Computed properties of NaLiZr4O8 (F-43m)

NaLiZr4O8 was modelled from KLiTi4O8 (F-43m; itself made from LiTi2O4 by substitution) by replacing K by Na, then replacing Ti by Zr.

VASP relaxed the cell in PBE, with PBE PAW potentials (Li_sv, O, Na_pv, Zr_sv), a 520 eV cutoff, Gaussian smearing of 0.1 eV. A copy was also relaxed with the machine-learned potential PET-OMat-S.

Computing times, on virtual CPUs of a shared server
Method | k-points | One run
PBE (VASP) | 7×7×7 | 3.8 min on 1 CPU
LAK (VASP) | 7×7×7 | 7 min on 2 CPUs
PET-OMat-S | n/a | under 1 s on 1 CPU
One run is the wall time to compute the 14-atom cell from scratch, at fixed geometry with those k-points, plus any analysis of its bands, orbitals and charges, which differs between methods.

The density of states is a broadened average over interpolated bands, and can be 20% or more from the value at the Fermi level itself.

Method | Formation energy (eV/atom) | Volume per atom (Å³) | Bulk modulus (GPa) | Density of states within 0.4 eV of E_F (states/eV per atom)
PBE | −2.921 | 13.81 | n/a | 0.26
PET-OMat-S | n/a | 13.82 | 99 | n/a

It has no band gap in PBE, and the states at the Fermi level are mainly Zr d.

At 0 K, PET-OMat-S finds no imaginary vibration at the zone centre.

The crystal is cubic, F-43m (No. 216), with a = 9.178 Å. Its sites are Li 4a (0, 0, 0); O 16e (0.108, 0.108, 0.608), 16e (0.139, 0.139, 0.139); Na 4d (1/4, 1/4, 3/4); Zr 16e (0.125, 0.125, 0.375).